Computed properties of Mg2ZnCuO4 (P-6m2)

This crystal was modelled from MgZnO2 (P-6m2; itself made from MgO by substitution) by making a 1 + 1 superlattice of Zn and Cu (0001) planes.

PBEsol: plane-wave DFT (VASP), gave the structure
SevenNet-0: machine-learned potential, relaxed for itself
r2SCAN: meta-GGA DFT (VASP), at the PBEsol geometry

Computing times, on virtual CPUs of a shared server
Method | k-points | One run
PBEsol (VASP) | 13×13×5 | 4.1 min on 1 CPU
r2SCAN (VASP) | 13×13×5 | 7.6 min on 4 CPUs
SevenNet-0 | n/a | under 1 s on 1 CPU
One run is the wall time to compute the 8-atom cell from scratch, at fixed geometry with those k-points, plus any analysis of its bands, orbitals and charges, which differs between methods.

The density of states is a broadened average over interpolated bands, and can be 20% or more from the value at the Fermi level itself. PBEsol often misses the gap of magnetic compounds like this one. The spins were started parallel, and another order may lie lower.

The crystal is hexagonal (P-6m2). Its primitive cell in fractional coordinates:
a, b, c = 3.489, 3.489, 8.37 Å; α, β, γ = 90°, 90°, 120°
O 0.6667 0.3333 0.0034
O 0.6667 0.3333 0.4966
O 0.3333 0.6667 0.25
O 0.3333 0.6667 0.75
Mg 0.3333 0.6667 0.0061
Mg 0.3333 0.6667 0.4939
Cu 0.6667 0.3333 0.25
Zn 0.6667 0.3333 0.75

Property | Method and value
Formation energy (eV/atom) | PBEsol gives −1.857, SevenNet-0 gives −1.805
Spin moment per atom (μB) | PBEsol gives 0.12, r2SCAN gives 0.13
Volume per atom (Å³) | PBEsol gives 11.03, SevenNet-0 gives 11.44
Bulk modulus (GPa) | SevenNet-0 gives 132
Density of states within 0.4 eV of E_F (states/eV per atom) | PBEsol gives 0.22, r2SCAN gives 0.11

It has no band gap in PBEsol, and the states at the Fermi level are mainly Cu d and O p.

A sample of this composition has been made, with a cell that fits Fm-3m (Sun et al., 2024).

At 0 K, SevenNet-0 finds no imaginary vibration in a supercell of 32 atoms.